Triclinic La4Y3AlO12 from first principles

This crystal was derived from LaYO3 (Pnma) by replacing 25% of the Y by Al in an ordered pattern.

Method
r2SCAN: meta-GGA DFT (VASP), gave the structure
HSE06: hybrid DFT (VASP), at the r2SCAN geometry
PBEsol: plane-wave DFT (VASP), relaxed for itself

Computing times, on virtual CPUs of a shared AMD EPYC server
Method | k-points | One run
r2SCAN (VASP) | 4×3×4 | 3.2 min on 16 CPUs
PBEsol (VASP) | 4×3×4 | 3.7 min on 8 CPUs
HSE06 (VASP) | 2×2×2 | 8.5 min on 16 CPUs
One run is the wall time to compute the 20-atom cell from scratch, at fixed geometry with those k-points, plus any analysis of its bands, orbitals and charges, which differs between methods.

Structure
The crystal is triclinic (P-1). Its primitive cell in fractional coordinates:
a, b, c = 5.927, 8.387, 5.734 Å; α, β, γ = 90.19°, 89.85°, 89.29°
O 0.4513 0.2483 0.6184
O 0.5487 0.7517 0.3816
O 0.041 0.7714 0.1074
O 0.959 0.2286 0.8926
O 0.1925 0.5792 0.6913
O 0.8075 0.4208 0.3087
O 0.3087 0.429 0.1877
O 0.6913 0.571 0.8123
O 0.7261 0.9494 0.8097
O 0.2739 0.0506 0.1903
O 0.8097 0.0486 0.271
O 0.1903 0.9514 0.729
Al 0 0 0
Y 0.5 0 0.5
Y 0.5 0.5 0.5
Y 0 0.5 0
La 0.0435 0.2335 0.4832
La 0.9565 0.7665 0.5168
La 0.4461 0.7633 0.9861
La 0.5539 0.2367 0.0139

Stability
At 0 K, the machine-learned potential MACE-MPA-0 finds no imaginary vibration in a supercell of 80 atoms. Its r2SCAN energy of mixing from LaYO3 and LaAlO3 in the Pnma structure is +65 meV/atom.

Properties
Property | r2SCAN | HSE06 | PBEsol
Band gap (eV) | 4.72 | 5.92 | 4.19
Formation energy (eV/atom) | −3.732 | n/a | −3.496
Volume per atom (Å³) | 14.25 | n/a | 14.00

In r2SCAN the gap is indirect; the valence edge is mainly O p; the conduction edge is mainly La f, Y d and La d.